Mo2WFe3Ge2 (Pmm2)

Mo2WFe3Ge2 was derived from Mo3Fe3Ge2 (Pmmm; itself made from Mn3Ge by substitution) by replacing 33.3% of the Mo by W in an ordered pattern.

How was it computed?
Structure relaxed by PBE in the program VASP. Also run on that structure: rSCAN (VASP).

Computing times, on virtual CPUs of a shared server
Method | k-points | One run
PBE (VASP) | 10×9×4 | 2.7 min on 8 CPUs
rSCAN (VASP) | 10×9×4 | 5.3 min on 8 CPUs
One run is the wall time to compute the 8-atom cell from scratch, at fixed geometry with those k-points, plus any analysis of its bands, orbitals and charges, which differs between methods.

A machine-learned potential finds that this structure, once disturbed, distorts and gains at least 7 meV per atom. The density of states is a broadened average over interpolated bands, and can be 20% or more from the value at the Fermi level itself. Bulk Mo2WFe3Ge2 was computed with parallel spins. At its relaxed geometry under PBE, one antiparallel start ends about 35 meV per magnetic atom higher, and no other order was tried.

Where are the atoms?
{"space_group": "Pmm2 (No. 25)", "abc_angstrom": [3.386, 4.064, 8.09], "angles": [90, 90, 90], "sites": [["Fe", "1c", 0.5, 0, 0.9967], ["Fe", "1b", 0, 0.5, 0.0014], ["Fe", "1c", 0.5, 0, 0.5], ["Ge", "1a", 0, 0, 0.7488], ["Ge", "1a", 0, 0, 0.2483], ["W", "1d", 0.5, 0.5, 0.7594], ["Mo", "1d", 0.5, 0.5, 0.2443], ["Mo", "1b", 0, 0.5, 0.5011]]}

What does the calculation predict?
Formation energy (eV/atom): PBE gives 0.100
Spin moment per atom (μB): PBE gives 0.76, rSCAN gives 0.93
Volume per atom (Å³): PBE gives 13.92
Density of states within 0.4 eV of E_F (states/eV per atom): PBE gives 0.86, rSCAN gives 0.62

It has no band gap in PBE, and the states at the Fermi level are mainly Fe d and Mo d. The machine-learned potential SevenNet-0 has no result, as it relaxes the crystal to another structure.

What is known of its stability?
In PBE it is unstable against its elements.